Relaxed structures: Pd2GeSi

Films of Pd2GeSi with (100) faces were cut to different thicknesses. Each has the bulk's composition, and bare surfaces. Indices refer to the conventional cell of the ordered crystal (Pmma). On the tetragonal axes of the simpler crystal in which Si and Ge aren't told apart, (100) is of the type {110}. The in-plane lattice was held at the bulk's, and all atoms relaxed.

The (100) surface of Pd2GeSi (Pmma), 4.9 Å film, relaxed in PBE (GPAW):
8
Lattice="4.8995 0 0 0 5.114 0 0 0 15.4437" pbc="T T F"
Pd 2.45 0.843 6.45
Pd 0 4.173 6.434
Ge 0 1.644 6.505
Si 2.45 3.429 6.684
Si 2.45 1.685 8.76
Ge 0 3.47 8.939
Pd 0 0.941 9.01
Pd 2.45 4.271 8.994

The (100) surface of Pd2GeSi (Pmma), 7.3 Å film, relaxed in PBE (GPAW):
12
Lattice="4.8995 0 0 0 5.114 0 0 0 17.8874" pbc="T T F"
Ge 0 1.695 6.342
Pd 0 4.233 6.505
Pd 2.45 0.863 6.646
Si 2.45 3.415 6.59
Pd 0 0.899 8.944
Si 2.45 1.749 8.944
Ge 0 3.395 8.944
Pd 2.45 4.263 8.944
Pd 2.45 0.863 11.241
Si 2.45 3.415 11.297
Pd 0 4.233 11.382
Ge 0 1.695 11.545

The (100) surface of Pd2GeSi (Pmma), 9.8 Å film, relaxed in PBE (GPAW):
16
Lattice="4.8995 0 0 0 5.114 0 0 0 20.3311" pbc="T T F"
Ge 0 1.621 6.301
Pd 0 4.167 6.448
Pd 2.45 0.755 6.642
Si 2.45 3.354 6.664
Si 2.45 1.705 8.849
Ge 0 3.355 8.839
Pd 0 0.846 8.954
Pd 2.45 4.205 9.082
Pd 2.45 0.909 11.249
Pd 0 4.268 11.377
Ge 0 1.759 11.492
Si 2.45 3.409 11.482
Si 2.45 1.76 13.667
Pd 2.45 4.359 13.689
Pd 0 0.947 13.883
Ge 0 3.493 14.03
